Relaxed structures: Cd3S2Te

The S and Te atoms of Cd3S2Te were arranged in different patterns on the sites that they share. All patterns used one cell of 12 atoms with 6 of these sites, and the atoms and the lattice relaxed.

Cd3S2Te (Cm), Imm2 order, relaxed in HSE06 (VASP):
{"group": "Cm", "cell": {"a": 7.471, "b": 12.976, "c": 4.321, "beta": 125.33}, "sites": [["Cd", "2a", 0.4623, 0, 0.9622], ["Cd", "4b", 0.0181, 0.1791, 0.0181], ["S", "4b", 0.2486, 0.1699, 0.7487], ["Te", "2a", 0.2543, 0.5, 0.7542]]}

Cd3S2Te (Cc), relaxed in HSE06 (VASP):
{"group": "Cc", "cell": {"a": 7.475, "b": 12.974, "c": 7.464, "beta": 109.31}, "sites": [["Cd", "4a", 0.2261, 0.4186, 0.4899], ["Cd", "4a", 0.2591, 0.2633, 0.9925], ["Cd", "4a", 0.2655, 0.0991, 0.5187], ["S", "4a", 0.1235, 0.2564, 0.6262], ["S", "4a", 0.1257, 0.4171, 0.125], ["Te", "4a", 0.1251, 0.0857, 0.1226]]}

Cd3S2Te (Cc), relaxed in PBEsol (Quantum ESPRESSO) (doubtful: it relaxed to a cell whose proportions differ from the given one's by over 8%):
{"group": "Cc", "cell": {"a": 7.402, "b": 12.854, "c": 7.391, "beta": 109.29}, "sites": [["Cd", "4a", 0.2342, 0.1001, 0.4804], ["Cd", "4a", 0.2404, 0.2637, 0.0076], ["Cd", "4a", 0.2747, 0.419, 0.5108], ["S", "4a", 0.3742, 0.417, 0.8751], ["S", "4a", 0.3768, 0.2571, 0.3734], ["Te", "4a", 0.3748, 0.0855, 0.8776]]}

Cd3S2Te (Cc), relaxed in r2SCAN (VASP):
{"group": "Cc", "cell": {"a": 7.468, "b": 12.958, "c": 7.458, "beta": 109.34}, "sites": [["Cd", "4a", 0.2346, 0.0992, 0.4807], ["Cd", "4a", 0.2405, 0.2639, 0.0077], ["Cd", "4a", 0.2742, 0.4187, 0.5106], ["S", "4a", 0.3743, 0.4173, 0.875], ["S", "4a", 0.3766, 0.2567, 0.3736], ["Te", "4a", 0.3748, 0.0861, 0.8774]]}

Cd3S2Te (Cm), P1 order, relaxed in HSE06 (VASP):
{"group": "Cm", "cell": {"a": 7.481, "b": 12.967, "c": 7.489, "beta": 109.39}, "sites": [["Cd", "2a", 0.1502, 0, 0.0148], ["Cd", "2a", 0.1654, 0.5, 0.5017], ["Cd", "4b", 0.1601, 0.1678, 0.475], ["Cd", "4b", 0.1825, 0.3472, 0.0178], ["S", "2a", 0.2909, 0.5, 0.8702], ["S", "2a", 0.2928, 0, 0.3765], ["S", "4b", 0.2927, 0.3374, 0.3779], ["Te", "4b", 0.2901, 0.1683, 0.8727]]}

Cd3S2Te (Cm), P1 order, relaxed in r2SCAN (VASP):
{"group": "Cm", "cell": {"a": 7.472, "b": 12.955, "c": 7.477, "beta": 109.36}, "sites": [["Cd", "2a", 0.1685, 0.5, 0.4985], ["Cd", "2a", 0.1834, 0, 0.9849], ["Cd", "4b", 0.1505, 0.3475, 0.9818], ["Cd", "4b", 0.1732, 0.168, 0.5256], ["S", "2a", 0.0405, 0, 0.6232], ["S", "2a", 0.0425, 0.5, 0.1306], ["S", "4b", 0.0404, 0.3376, 0.6217], ["Te", "4b", 0.0433, 0.1684, 0.1273]]}
